Relaxed structures: VMoO2

In VMoO2, every Mo atom was replaced by Cr or W. Each began in the structure of VMoO2, and the atoms and the lattice relaxed within its symmetry.

VMoO2 (R-3m), relaxed in AM05 (VASP):
{"group": "R-3m", "cell": {"a": 2.695, "c": 19.736}, "sites": [["Mo", "3b", 0, 0, 0.5], ["O", "6c", 0, 0, 0.3962], ["V", "3a", 0, 0, 0]]}

VMoO2 (R-3m), relaxed in r2SCAN (our DFT code):
{"group": "R-3m", "cell": {"a": 2.73, "c": 19.718}, "sites": [["Mo", "3b", 0, 0, 0.5], ["O", "6c", 0, 0, 0.3946], ["V", "3a", 0, 0, 0]]}

VMoO2 (R-3m), relaxed in HSE06 (our DFT code):
{"group": "R-3m", "cell": {"a": 2.688, "c": 19.763}, "sites": [["Mo", "3b", 0, 0, 0.5], ["O", "6c", 0, 0, 0.3958], ["V", "3a", 0, 0, 0]]}

VCrO2 (R-3m), spin-polarized, not the ground state, relaxed in AM05 (VASP):
{"group": "R-3m", "cell": {"a": 2.753, "c": 18.578}, "sites": [["Cr", "3b", 0, 0, 0.5], ["O", "6c", 0, 0, 0.3975], ["V", "3a", 0, 0, 0]]}

VCrO2 (R-3m), spin-polarized, not the ground state, relaxed in r2SCAN (our DFT code) (doubtful):
{"group": "R-3m", "cell": {"a": 3.036, "c": 17.817}, "sites": [["Cr", "3b", 0, 0, 0.5], ["O", "6c", 0, 0, 0.3904], ["V", "3a", 0, 0, 0]]}

VWO2 (R-3m), unstable to distortion according to a learned potential, relaxed in AM05 (VASP):
{"group": "R-3m", "cell": {"a": 2.701, "c": 19.769}, "sites": [["O", "6c", 0, 0, 0.3966], ["V", "3a", 0, 0, 0], ["W", "3b", 0, 0, 0.5]]}

VWO2 (R-3m), unstable to distortion according to a learned potential, relaxed in r2SCAN (our DFT code):
{"group": "R-3m", "cell": {"a": 2.733, "c": 19.716}, "sites": [["O", "6c", 0, 0, 0.3957], ["V", "3a", 0, 0, 0], ["W", "3b", 0, 0, 0.5]]}

VWO2 (R-3m), unstable to distortion according to a learned potential, relaxed in HSE06 (our DFT code):
{"group": "R-3m", "cell": {"a": 2.705, "c": 19.73}, "sites": [["O", "6c", 0, 0, 0.3962], ["V", "3a", 0, 0, 0], ["W", "3b", 0, 0, 0.5]]}

VCrO2 (R-3m), held on the lattice of VMoO2, spin-polarized, relaxed in AM05 (VASP):
{"group": "R-3m", "cell": {"a": 2.695, "c": 19.735}, "sites": [["Cr", "3b", 0, 0, 0.5], ["O", "6c", 0, 0, 0.3979], ["V", "3a", 0, 0, 0]]}

VCrO2 (R-3m), held on the lattice of VMoO2, spin-polarized, relaxed in r2SCAN (our DFT code) (doubtful):
{"group": "R-3m", "cell": {"a": 2.73, "c": 19.718}, "sites": [["Cr", "3b", 0, 0, 0.5], ["O", "6c", 0, 0, 0.3949], ["V", "3a", 0, 0, 0]]}
